Relaxed structures: SnGe2Si3N8

One point defect at a time was put into SnGe2Si3N8: N vacancy (site 8 of 8); Si vacancy (site 1 of 3); Sn-on-Si antisite (site 3 of 3). The perfect cell has 28 atoms. Its lattice was held, and the atoms relaxed.

A neutral Si vacancy (site 1 of 3) in SnGe2Si3N8 (Pm), 28-atom cell, relaxed in PBE (VASP):
27
Lattice="0 -6.135 0 8.1697 0 -0.0786 4.017 3.0675 6.7535" pbc="T T T"
N 5.68 -3.068 0.099
N 5.716 0 0.131
Si 5.659 -4.609 1.135
Si 5.659 -1.526 1.135
Sn 2.269 -4.763 1.575
Sn 2.269 -1.372 1.575
N 1.201 -3.068 1.812
N 4.232 -4.576 2.163
N 6.957 -4.483 2.248
N 6.957 -1.652 2.248
N 4.232 -1.559 2.163
Si 7.859 -3.068 2.589
N 8.177 0 3.011
Ge 4.355 -1.556 3.974
Ge 4.355 1.556 3.974
N 8.255 0 4.215
N 8.322 -3.068 4.3
N 10.706 -1.531 4.583
N 5.079 0 4.629
N 10.706 1.531 4.583
N 5.102 -3.068 4.691
Si 9.87 -3.068 5.115
Si 10.067 0 5.18
Ge 6.828 -3.068 5.364
Ge 6.662 0 5.497
N 6.91 -1.545 6.363
N 6.91 1.545 6.363

A neutral Sn-on-Si antisite (site 3 of 3) in SnGe2Si3N8 (Pm), 28-atom cell, relaxed in PBE (VASP):
28
Lattice="0 -6.135 0 8.1697 0 -0.0786 4.017 3.0675 6.7535" pbc="T T T"
N 5.724 -2.905 0.006
N 5.724 -0.163 0.006
Sn 5.435 -4.601 1.05
Si 5.621 -1.534 1.067
Sn 2.163 -4.601 1.679
N 9.177 -3.019 1.712
Sn 2.318 -1.534 1.657
N 9.177 -0.048 1.712
N 4.274 -1.534 2.218
N 6.914 -1.534 2.279
N 4.006 -4.601 2.436
N 6.998 -4.601 2.4
Si 7.776 -3.051 2.685
Si 7.776 -0.016 2.685
Ge 4.341 -1.534 4.08
Ge 4.296 1.534 4.218
N 8.237 -3.026 4.351
N 8.237 -0.042 4.351
N 10.66 -1.534 4.543
N 10.618 1.534 4.527
N 5.125 -3.049 4.759
N 5.125 -0.019 4.759
Si 9.834 -3.092 5.031
Si 9.834 0.024 5.031
Ge 6.817 -3.062 5.524
Ge 6.817 -0.006 5.524
N 7.026 -1.534 6.541
N 6.903 1.534 6.463
